Trigonal TaNbMoCo9 from first principles

TaNbMoCo9 was modelled from Ta2MoCo9 (R3m; itself made from TaCo3 by substitution) by replacing 50% of the Ta by Nb in an ordered pattern.

VASP relaxed the cell in PBEsol, with PBE PAW potentials (Co, Nb_sv, Mo_sv, Ta_pv), a 450 eV cutoff, Gaussian smearing of 0.1 eV. That geometry also served for TPSS (VASP). A copy was also relaxed with the machine-learned potential SevenNet-l3i5.

Computing times, on virtual CPUs of a shared server
Method | k-points | One run
PBEsol (VASP) | 7×7×7 | 2.2 min on 4 CPUs
TPSS (VASP) | 7×7×7 | 3.1 min on 12 CPUs
SevenNet-l3i5 | n/a | 1.1 s on 1 CPU
One run is the wall time to compute the 12-atom cell from scratch, at fixed geometry with those k-points, plus any analysis of its bands, orbitals and charges, which differs between methods.

The density of states is a broadened average over interpolated bands, and can be 20% or more from the value at the Fermi level itself. The properties listed below are for a state with no moment on Co. The k-mesh alone can make changes of about 3% in the density of states, so its trend here is hardly resolved.

{"space_group": "R3m (No. 160, hexagonal axes)", "abc_angstrom": [5.066, 5.066, 18.389], "angles": [90, 90, 120], "sites": [["Co", "9b", 0.1645, 0.329, 0.3323], ["Co", "9b", 0.0192, 0.5096, 0.2232], ["Co", "9b", 0.174, 0.348, 0.1114], ["Mo", "3a", 0, 0, 0.2188], ["Nb", "3a", 0, 0, 0], ["Ta", "3a", 0, 0, 0.7807]]}

Method | Formation energy (eV/atom) | Volume per atom (Å³) | Bulk modulus (GPa) | Density of states within 0.4 eV of E_F (states/eV per atom)
PBEsol | −0.204 | 11.35 | n/a | 0.99
SevenNet-l3i5 | −0.174 | 11.92 | 229 | n/a
TPSS | n/a | n/a | n/a | 0.91

It has no band gap in PBEsol, and the states at the Fermi level are mainly Co d.

At 0 K, SevenNet-l3i5 finds no imaginary vibration in a supercell of 48 atoms.